Relaxed structures: LaPt2Ga

Films of LaPt2Ga were cut with (10-10) or (11-20) faces. Each has the bulk's composition, and bare surfaces. Indices refer to the conventional cell of the ordered crystal (P63/mmc). The in-plane lattice was held at the bulk's, and all atoms relaxed.

The (10-10) surface of LaPt2Ga (P63/mmc), 15.2 Å film, relaxed in r2SCAN:
32
Lattice="4.3934 0 0 0 9.9384 0 0 0 26.9078" pbc="T T F"
Pt 0 5.404 6.601
Pt 0 9.504 6.601
La 0 2.485 6.675
Ga 2.197 0.052 7.721
Ga 2.197 4.917 7.721
La 0 7.454 8.842
Pt 0 0.784 9.115
Pt 0 4.185 9.115
Pt 2.197 5.657 10.232
Pt 2.197 9.251 10.232
La 2.197 2.485 10.398
Ga 0 4.984 11.534
Ga 0 9.924 11.534
Pt 2.197 0.613 12.821
Pt 2.197 4.356 12.821
La 2.197 7.454 12.779
La 0 2.485 14.129
Pt 0 5.583 14.087
Pt 0 9.325 14.087
Ga 2.197 0.015 15.374
Ga 2.197 4.954 15.374
La 0 7.454 16.51
Pt 0 0.688 16.676
Pt 0 4.281 16.676
Pt 2.197 5.754 17.792
Pt 2.197 9.154 17.792
La 2.197 2.485 18.066
Ga 0 5.021 19.187
Ga 0 9.887 19.187
La 2.197 7.454 20.232
Pt 2.197 0.435 20.307
Pt 2.197 4.535 20.307

The (10-10) surface of LaPt2Ga (P63/mmc), 15.2 Å film, relaxed in PBEsol:
32
Lattice="4.3821 0 0 0 9.6669 0 0 0 26.9078" pbc="T T F"
La 0 2.417 6.639
Pt 0 5.297 6.632
Pt 0 9.203 6.632
Ga 2.191 0.043 7.744
Ga 2.191 4.79 7.744
La 0 7.25 8.87
Pt 0 0.822 9.113
Pt 0 4.011 9.113
Pt 2.191 5.525 10.245
Pt 2.191 8.975 10.245
La 2.191 2.417 10.407
Ga 0 4.861 11.532
Ga 0 9.639 11.532
Pt 2.191 0.623 12.823
Pt 2.191 4.211 12.823
La 2.191 7.25 12.801
La 0 2.417 14.107
Pt 0 5.456 14.084
Pt 0 9.044 14.084
Ga 2.191 0.028 15.376
Ga 2.191 4.806 15.376
La 0 7.25 16.501
Pt 0 0.692 16.663
Pt 0 4.142 16.663
Pt 2.191 5.656 17.794
Pt 2.191 8.845 17.794
La 2.191 2.417 18.038
Ga 0 4.877 19.164
Ga 0 9.624 19.164
Pt 2.191 0.464 20.276
Pt 2.191 4.37 20.276
La 2.191 7.25 20.268

The (11-20) surface of LaPt2Ga (P63/mmc), 10.9 Å film, relaxed in r2SCAN:
40
Lattice="9.9384 0 0 0 7.6096 0 0 0 21.7596" pbc="T T F"
La 7.454 1.093 6.444
La 2.485 6.516 6.444
Pt 0.479 1.32 6.612
Pt 4.49 1.32 6.612
Ga 0 3.805 6.59
Ga 4.969 3.805 6.59
Pt 5.448 6.29 6.612
Pt 9.459 6.29 6.612
La 2.485 2.483 8.625
La 7.454 5.126 8.625
Ga 0 0 8.737
Ga 4.969 0 8.737
Pt 5.879 2.585 8.721
Pt 9.029 2.585 8.721
Pt 0.909 5.024 8.721
Pt 4.06 5.024 8.721
La 7.454 1.198 10.88
Pt 0.618 1.312 10.88
Pt 4.352 1.312 10.88
Ga 0 3.805 10.88
Ga 4.969 3.805 10.88
Pt 5.587 6.298 10.88
Pt 9.321 6.298 10.88
La 2.485 6.412 10.88
Ga 0 0 13.023
Ga 4.969 0 13.023
Pt 5.879 2.585 13.038
Pt 9.029 2.585 13.038
Pt 0.909 5.024 13.038
Pt 4.06 5.024 13.038
La 2.485 2.483 13.135
La 7.454 5.126 13.135
Pt 0.479 1.32 15.148
Pt 4.49 1.32 15.148
Pt 5.448 6.29 15.148
Pt 9.459 6.29 15.148
Ga 0 3.805 15.17
Ga 4.969 3.805 15.17
La 7.454 1.093 15.316
La 2.485 6.516 15.316

The (11-20) surface of LaPt2Ga (P63/mmc), 10.9 Å film, relaxed in PBEsol:
40
Lattice="9.6669 0 0 0 7.59 0 0 0 21.7596" pbc="T T F"
La 7.25 1.105 6.44
La 2.417 6.485 6.44
Pt 0.488 1.315 6.613
Pt 4.345 1.315 6.613
Ga 0 3.795 6.594
Ga 4.833 3.795 6.594
Pt 5.322 6.275 6.613
Pt 9.179 6.275 6.613
La 2.417 2.46 8.62
La 7.25 5.13 8.62
Ga 0 0 8.745
Ga 4.833 0 8.745
Pt 5.729 2.572 8.725
Pt 8.771 2.572 8.725
Pt 0.896 5.018 8.725
Pt 3.938 5.018 8.725
La 7.25 1.199 10.88
Pt 0.645 1.308 10.88
Pt 4.188 1.308 10.88
Ga 0 3.795 10.88
Ga 4.833 3.795 10.88
Pt 5.479 6.282 10.88
Pt 9.021 6.282 10.88
La 2.417 6.391 10.88
Ga 0 0 13.014
Ga 4.833 0 13.014
Pt 5.729 2.572 13.035
Pt 8.771 2.572 13.035
Pt 0.896 5.018 13.035
Pt 3.938 5.018 13.035
La 2.417 2.46 13.14
La 7.25 5.13 13.14
Pt 0.488 1.315 15.146
Pt 4.345 1.315 15.146
Pt 5.322 6.275 15.146
Pt 9.179 6.275 15.146
Ga 0 3.795 15.166
Ga 4.833 3.795 15.166
La 7.25 1.105 15.319
La 2.417 6.485 15.319
